Relaxed structures: Sc5Pb3

In Sc5Pb3, every Pb atom was replaced by Ga, Ge or Sn. Each began in the structure of Sc5Pb3, and the atoms and the lattice relaxed within its symmetry.

Sc5Ga3 (P63/mcm), held on the lattice of Sc5Pb3, relaxed in r2SCAN (VASP):
{"group": "P6_3/mcm", "cell": {"a": 8.518, "c": 6.192}, "sites": [["Ga", "6g", 0, 0.3808, 0.75], ["Sc", "4d", "1/3", "2/3", 0], ["Sc", "6g", 0, 0.272, 0.25]]}

Sc5Ga3 (P63/mcm), held on the lattice of Sc5Pb3, relaxed in PBEsol (VASP):
{"group": "P6_3/mcm", "cell": {"a": 8.447, "c": 6.102}, "sites": [["Ga", "6g", 0, 0.3857, 0.75], ["Sc", "4d", "1/3", "2/3", 0], ["Sc", "6g", 0, 0.2655, 0.25]]}
